Relaxed structures: Cu4InGa3O8

Biaxial strain was applied to Cu4InGa3O8 in the (001) plane. Positive strain is tensile. Indices refer to the conventional cell of the ordered crystal (C2/m). The atoms and the rest of the lattice relaxed, so that the only stress is the imposed one.

Cu4InGa3O8 (C2/m), -1.6% biaxial strain in the (001) plane, relaxed in LDA:
{"group": "C2/m", "cell": {"a": 22.828, "b": 2.963, "c": 5.305, "beta": 100.7}, "sites": [["Cu", "4i", 0.1266, 0.5, 0.2749], ["Cu", "4i", 0.1275, 0, 0.8157], ["Ga", "2a", 0, 0, 0], ["Ga", "4i", 0.2495, 0.5, 0.7486], ["In", "2d", 0, 0.5, 0.5], ["O", "4i", 0.0464, 0.5, 0.1868], ["O", "4i", 0.0477, 0, 0.7336], ["O", "4i", 0.2067, 0.5, 0.3798], ["O", "4i", 0.2074, 0, 0.8817]]}

Cu4InGa3O8 (C2/m), -0.8% biaxial strain in the (001) plane, relaxed in LDA:
{"group": "C2/m", "cell": {"a": 23.015, "b": 2.988, "c": 5.28, "beta": 101.8}, "sites": [["Cu", "4i", 0.1266, 0.5, 0.2744], ["Cu", "4i", 0.1275, 0, 0.8167], ["Ga", "2a", 0, 0, 0], ["Ga", "4i", 0.2494, 0.5, 0.7487], ["In", "2d", 0, 0.5, 0.5], ["O", "4i", 0.0464, 0.5, 0.19], ["O", "4i", 0.0477, 0, 0.7366], ["O", "4i", 0.2069, 0.5, 0.3762], ["O", "4i", 0.2073, 0, 0.8786]]}

Cu4InGa3O8 (C2/m), +0.8% biaxial strain in the (001) plane, relaxed in LDA:
{"group": "C2/m", "cell": {"a": 23.232, "b": 3.036, "c": 5.228, "beta": 102.1}, "sites": [["Cu", "4i", 0.1266, 0.5, 0.978], ["Cu", "4i", 0.1275, 0, 0.4383], ["Ga", "2a", 0, 0, 0], ["Ga", "4i", 0.2493, 0.5, 0.7498], ["In", "2d", 0, 0.5, 0.5], ["O", "4i", 0.0464, 0.5, 0.897], ["O", "4i", 0.0477, 0, 0.3537], ["O", "4i", 0.2069, 0.5, 0.0438], ["O", "4i", 0.2071, 0, 0.5415]]}

Cu4InGa3O8 (C2/m), +1.6% biaxial strain in the (001) plane, relaxed in LDA:
{"group": "C2/m", "cell": {"a": 23.234, "b": 3.06, "c": 5.202, "beta": 100.95}, "sites": [["Cu", "4i", 0.1266, 0.5, 0.9782], ["Cu", "4i", 0.1275, 0, 0.4381], ["Ga", "2a", 0, 0, 0], ["Ga", "4i", 0.2493, 0.5, 0.7497], ["In", "2d", 0, 0.5, 0.5], ["O", "4i", 0.0465, 0.5, 0.8945], ["O", "4i", 0.0478, 0, 0.3514], ["O", "4i", 0.2069, 0, 0.5436], ["O", "4i", 0.2069, 0.5, 0.0465]]}

Cu4InGa3O8 (C2/m), +1.6% biaxial strain in the (001) plane, other dimensions held, relaxed in LDA:
{"group": "C2/m", "cell": {"a": 23.549, "b": 3.06, "c": 5.258, "beta": 102.71}, "sites": [["Cu", "4i", 0.1266, 0.5, 0.9792], ["Cu", "4i", 0.1274, 0, 0.4368], ["Ga", "2a", 0, 0, 0], ["Ga", "4i", 0.2493, 0.5, 0.7497], ["In", "2d", 0, 0.5, 0.5], ["O", "4i", 0.0465, 0.5, 0.8988], ["O", "4i", 0.0476, 0, 0.3559], ["O", "4i", 0.2069, 0.5, 0.042], ["O", "4i", 0.207, 0, 0.5388]]}
